Relaxed structures: CuAlSnSe4

In CuAlSnSe4, one Sn atom in 5 was replaced by Ge or Bi. All runs used one cell of 35 atoms, in which the atoms and the lattice relaxed.

CuAlSnSe4 (I-4), relaxed in GAM (VASP):
{"group": "I-4", "cell": {"a": 5.824, "c": 11.371}, "sites": [["Al", "2b", 0, 0, 0.5], ["Cu", "2a", 0, 0, 0], ["Se", "8g", 0.2302, 0.2552, 0.6226], ["Sn", "2c", 0, 0.5, 0.25]]}

CuAlSnSe4 (I-4), relaxed in LDA (CP2K):
{"group": "I-4", "cell": {"a": 5.479, "c": 11.013}, "sites": [["Al", "2b", 0, 0, 0.5], ["Cu", "2a", 0, 0, 0], ["Se", "8g", 0.2222, 0.7231, 0.8741], ["Sn", "2c", 0, 0.5, 0.25]]}

Ge substituting for Sn in CuAlSnSe4 (I-4), 1 in 5, relaxed in r2SCAN (our DFT code):
{"group": "I-4", "cell": {"a": 12.533, "c": 11.074}, "sites": [["Al", "2b", 0, 0, 0.5], ["Al", "8g", 0.0977, 0.6977, 0.9949], ["Cu", "2a", 0, 0, 0], ["Cu", "8g", 0.0985, 0.6981, 0.5052], ["Ge", "2d", 0, 0.5, 0.75], ["Se", "8g", 0.0385, 0.8461, 0.8744], ["Se", "8g", 0.0451, 0.3633, 0.1218], ["Se", "8g", 0.0517, 0.3469, 0.6336], ["Se", "8g", 0.062, 0.8529, 0.3794], ["Se", "8g", 0.2411, 0.2423, 0.8796], ["Sn", "8g", 0.0987, 0.2017, 0.2503]]}

Ge substituting for Sn in CuAlSnSe4 (I-4), 1 in 5, relaxed in PBEsol (our DFT code):
{"group": "I-4", "cell": {"a": 12.331, "c": 11.049}, "sites": [["Al", "2b", 0, 0, 0.5], ["Al", "8g", 0.0978, 0.6975, 0.995], ["Cu", "2a", 0, 0, 0], ["Cu", "8g", 0.0985, 0.6979, 0.5049], ["Ge", "2d", 0, 0.5, 0.75], ["Se", "8g", 0.0332, 0.846, 0.8728], ["Se", "8g", 0.045, 0.3684, 0.1238], ["Se", "8g", 0.0516, 0.3421, 0.6352], ["Se", "8g", 0.0669, 0.8527, 0.3779], ["Se", "8g", 0.236, 0.2422, 0.8778], ["Sn", "8g", 0.0988, 0.2015, 0.2502]]}

Ge substituting for Sn in CuAlSnSe4 (I-4), 1 in 5, relaxed in GAM (VASP):
{"group": "I-4", "cell": {"a": 13.015, "c": 11.247}, "sites": [["Al", "2b", 0, 0, 0.5], ["Al", "8g", 0.0976, 0.6978, 0.9949], ["Cu", "2a", 0, 0, 0], ["Cu", "8g", 0.0994, 0.6983, 0.5046], ["Ge", "2d", 0, 0.5, 0.75], ["Se", "8g", 0.0434, 0.3579, 0.1213], ["Se", "8g", 0.0439, 0.8439, 0.8748], ["Se", "8g", 0.0535, 0.3521, 0.6327], ["Se", "8g", 0.0565, 0.8551, 0.3795], ["Se", "8g", 0.2403, 0.7537, 0.1198], ["Sn", "8g", 0.099, 0.2017, 0.2505]]}

Ge substituting for Sn in CuAlSnSe4 (I-4), 1 in 5, relaxed in r2SCAN+D3(BJ)-ATM (our DFT code):
{"group": "I-4", "cell": {"a": 12.441, "c": 11.026}, "sites": [["Al", "2b", 0, 0, 0.5], ["Al", "8g", 0.0977, 0.6976, 0.9949], ["Cu", "2a", 0, 0, 0], ["Cu", "8g", 0.0984, 0.6982, 0.5052], ["Ge", "2d", 0, 0.5, 0.75], ["Se", "8g", 0.0369, 0.8457, 0.8736], ["Se", "8g", 0.0448, 0.3648, 0.1227], ["Se", "8g", 0.052, 0.3455, 0.6344], ["Se", "8g", 0.0636, 0.8533, 0.3785], ["Se", "8g", 0.2398, 0.242, 0.8788], ["Sn", "8g", 0.0987, 0.2016, 0.2503]]}

Ge substituting for Sn in CuAlSnSe4 (I-4), 1 in 5, relaxed in HSE06 (our DFT code):
{"group": "I-4", "cell": {"a": 12.657, "c": 10.993}, "sites": [["Al", "2b", 0, 0, 0.5], ["Al", "8g", 0.0976, 0.6978, 0.9949], ["Cu", "2a", 0, 0, 0], ["Cu", "8g", 0.0987, 0.6983, 0.5049], ["Ge", "2d", 0, 0.5, 0.75], ["Se", "8g", 0.0409, 0.8451, 0.8734], ["Se", "8g", 0.0443, 0.361, 0.1228], ["Se", "8g", 0.0525, 0.3493, 0.6342], ["Se", "8g", 0.0596, 0.8539, 0.3783], ["Se", "8g", 0.2414, 0.7566, 0.1211], ["Sn", "8g", 0.0989, 0.2018, 0.2504]]}

Ge substituting for Sn in CuAlSnSe4 (I-4), 1 in 5, relaxed in LDA (CP2K):
{"group": "I-4", "cell": {"a": 12.242, "c": 10.92}, "sites": [["Al", "2b", 0, 0, 0.5], ["Al", "8g", 0.098, 0.6976, 0.9954], ["Cu", "2a", 0, 0, 0], ["Cu", "8g", 0.0985, 0.6982, 0.5045], ["Ge", "2d", 0, 0.5, 0.75], ["Se", "8g", 0.0333, 0.8456, 0.8719], ["Se", "8g", 0.0447, 0.3681, 0.125], ["Se", "8g", 0.0519, 0.342, 0.6357], ["Se", "8g", 0.0669, 0.8533, 0.3765], ["Se", "8g", 0.2359, 0.2423, 0.8766], ["Sn", "8g", 0.0989, 0.2013, 0.2502]]}

Bi substituting for Sn in CuAlSnSe4 (I-4), 1 in 5, spin-polarized, relaxed in r2SCAN (our DFT code):
{"group": "I-4", "cell": {"a": 12.533, "c": 11.318}, "sites": [["Al", "2b", 0, 0, 0.5], ["Al", "8g", 0.1031, 0.7026, 0.0059], ["Bi", "2d", 0, 0.5, 0.75], ["Cu", "2a", 0, 0, 0], ["Cu", "8g", 0.0984, 0.7008, 0.4959], ["Se", "8g", 0.0386, 0.8439, 0.8798], ["Se", "8g", 0.0447, 0.3591, 0.1251], ["Se", "8g", 0.0591, 0.3296, 0.611], ["Se", "8g", 0.0614, 0.857, 0.3741], ["Se", "8g", 0.2349, 0.2491, 0.874], ["Sn", "8g", 0.1018, 0.1978, 0.2499]]}

Bi substituting for Sn in CuAlSnSe4 (I-4), 1 in 5, spin-polarized, relaxed in PBEsol (our DFT code):
{"group": "I-4", "cell": {"a": 12.32, "c": 11.266}, "sites": [["Al", "2b", 0, 0, 0.5], ["Al", "8g", 0.1032, 0.7026, 0.0051], ["Bi", "2d", 0, 0.5, 0.75], ["Cu", "2a", 0, 0, 0], ["Cu", "8g", 0.0993, 0.7006, 0.4965], ["Se", "8g", 0.0335, 0.844, 0.8778], ["Se", "8g", 0.0446, 0.3646, 0.1262], ["Se", "8g", 0.0591, 0.3239, 0.614], ["Se", "8g", 0.0679, 0.8571, 0.3727], ["Se", "8g", 0.2298, 0.2487, 0.8723], ["Sn", "8g", 0.1011, 0.198, 0.2503]]}

Bi substituting for Sn in CuAlSnSe4 (I-4), 1 in 5, spin-polarized, relaxed in GAM (VASP):
{"group": "I-4", "cell": {"a": 13.007, "c": 11.526}, "sites": [["Al", "2b", 0, 0, 0.5], ["Al", "8g", 0.1036, 0.7026, 0.0064], ["Bi", "2d", 0, 0.5, 0.75], ["Cu", "2a", 0, 0, 0], ["Cu", "8g", 0.0966, 0.7002, 0.4972], ["Se", "8g", 0.0423, 0.3538, 0.1246], ["Se", "8g", 0.0439, 0.842, 0.8808], ["Se", "8g", 0.0559, 0.8588, 0.3751], ["Se", "8g", 0.0614, 0.3349, 0.6104], ["Se", "8g", 0.2402, 0.2474, 0.8738], ["Sn", "8g", 0.1016, 0.1977, 0.2493]]}

Bi substituting for Sn in CuAlSnSe4 (I-4), 1 in 5, spin-polarized, relaxed in r2SCAN+D3(BJ)-ATM (our DFT code):
{"group": "I-4", "cell": {"a": 12.445, "c": 11.256}, "sites": [["Al", "2b", 0, 0, 0.5], ["Al", "8g", 0.1031, 0.7027, 0.0058], ["Bi", "2d", 0, 0.5, 0.75], ["Cu", "2a", 0, 0, 0], ["Cu", "8g", 0.0986, 0.7007, 0.4959], ["Se", "8g", 0.0372, 0.8435, 0.8788], ["Se", "8g", 0.0443, 0.3606, 0.1259], ["Se", "8g", 0.0594, 0.328, 0.612], ["Se", "8g", 0.063, 0.8574, 0.3733], ["Se", "8g", 0.2333, 0.2487, 0.8731], ["Sn", "8g", 0.1018, 0.1979, 0.25]]}

Bi substituting for Sn in CuAlSnSe4 (I-4), 1 in 5, spin-polarized, relaxed in HSE06 (our DFT code):
{"group": "I-4", "cell": {"a": 12.649, "c": 11.225}, "sites": [["Al", "2b", 0, 0, 0.5], ["Al", "8g", 0.103, 0.7026, 0.0055], ["Bi", "2d", 0, 0.5, 0.75], ["Cu", "2a", 0, 0, 0], ["Cu", "8g", 0.0991, 0.7004, 0.4965], ["Se", "8g", 0.0408, 0.8431, 0.8786], ["Se", "8g", 0.0436, 0.3571, 0.1255], ["Se", "8g", 0.0589, 0.8574, 0.3739], ["Se", "8g", 0.0598, 0.332, 0.6131], ["Se", "8g", 0.2376, 0.2478, 0.8728], ["Sn", "8g", 0.1013, 0.198, 0.2497]]}

Bi substituting for Sn in CuAlSnSe4 (I-4), 1 in 5, spin-polarized, relaxed in LDA (CP2K) (doubtful):
{"group": "I-4", "cell": {"a": 12.232, "c": 11.137}, "sites": [["Al", "2b", 0, 0, 0.5], ["Al", "8g", 0.1034, 0.7026, 0.0052], ["Bi", "2d", 0, 0.5, 0.75], ["Cu", "2a", 0, 0, 0], ["Cu", "8g", 0.0993, 0.7005, 0.4968], ["Se", "8g", 0.0336, 0.8437, 0.8769], ["Se", "8g", 0.0442, 0.3648, 0.127], ["Se", "8g", 0.0599, 0.3227, 0.6147], ["Se", "8g", 0.068, 0.8574, 0.3717], ["Se", "8g", 0.2297, 0.2483, 0.871], ["Sn", "8g", 0.101, 0.1982, 0.2501]]}
